Computed properties of TaNbAsP (P3m1)

The starting structure is that of TaP (P-6m2), with 1/2 of the Ta replaced by Nb and 1/2 of the P replaced by As in one ordered arrangement.

Method
PBE: plane-wave DFT (VASP), gave the structure
MACE-MPA-0: machine-learned potential, relaxed for itself

Computing times, on virtual CPUs of a shared server
Method | k-points | One run
PBE (VASP) | 12×12×5 | 1.9 min on 1 CPU
MACE-MPA-0 | n/a | under 1 s on 1 CPU
One run is the wall time to compute the 4-atom cell from scratch, at fixed geometry with those k-points, plus any analysis of its bands, orbitals and charges, which differs between methods.

The density of states is a broadened average over interpolated bands, and can be 20% or more from the value at the Fermi level itself. The formation energy's elemental references include orthorhombic P. The Fermi velocity is from interpolated bands, which at times puts it 10 to 20% too low.

Structure
data_TaNbAsP
_symmetry_space_group_name_H-M 'P3m1'
_symmetry_Int_Tables_number 156
_cell_length_a 3.368
_cell_length_b 3.368
_cell_length_c 6.837
_cell_angle_alpha 90
_cell_angle_beta 90
_cell_angle_gamma 120
loop_
_atom_site_label
_atom_site_fract_x
_atom_site_fract_y
_atom_site_fract_z
P1 0.3333 0.6667 0.2501
As1 0.3333 0.6667 0.7494
Nb1 0 0 0.4898
Ta1 0 0 0.0107

Properties
Property | Method and value
Formation energy (eV/atom) | PBE gives −0.798, MACE-MPA-0 gives −0.751
Volume per atom (Å³) | PBE gives 16.79, MACE-MPA-0 gives 16.34
Bulk modulus (GPa) | PBE gives 179, MACE-MPA-0 gives 184
Density of states at E_F (states/eV per atom) | PBE gives 0.19
Shear modulus (GPa) | PBE gives 112, MACE-MPA-0 gives 107
Debye temperature from elasticity (K) | PBE gives 446, MACE-MPA-0 gives 435
Highest phonon at Γ (cm⁻¹) | PBE gives 360, MACE-MPA-0 gives 263
Mean Fermi velocity (10⁵ m/s) | PBE gives 2.9

It has no band gap in PBE, and the states at the Fermi level are mainly Nb d and Ta d. With 16×16×7 k-points in place of 12×12×5, PBE gives a mean Fermi velocity of 3.2 × 10⁵ m/s.

Stability
At 0 K, PBE finds no imaginary vibration at the zone centre.